Relaxed structures: Eu2GaAl3

One point defect at a time was put into Eu2GaAl3: Ga-on-Al antisite; Ga vacancy. The perfect cell has 24 atoms. Its lattice was held, and the atoms relaxed.

Eu2GaAl3 (R-3m), spin-polarized, relaxed in PBEsol (VASP):
{"group": "R-3m", "cell": {"a": 5.575, "c": 13.787}, "sites": [["Al", "9e", 0, 0.5, 0], ["Eu", "6c", 0, 0, 0.1258], ["Ga", "3b", 0, 0, 0.5]]}

A neutral Ga-on-Al antisite in Eu2GaAl3 (R-3m), 24-atom cell, spin-polarized, relaxed in PBEsol (VASP):
{"group": "C2/m", "cell": {"a": 11.221, "b": 11.149, "c": 7.909, "beta": 90.52}, "sites": [["Al", "2d", 0, 0.5, 0.5], ["Al", "4e", 0.25, 0.25, 0], ["Al", "8j", 0.125, 0.3745, 0.7496], ["Al", "8j", 0.1261, 0.1245, 0.7499], ["Eu", "4i", 0.1238, 0.5, 0.125], ["Eu", "4i", 0.124, 0, 0.1272], ["Eu", "8j", 0.1251, 0.2487, 0.3746], ["Ga", "2c", 0, 0, 0.5], ["Ga", "4g", 0, 0.2492, 0], ["Ga", "4i", 0.2477, 0.5, 0.4983]]}
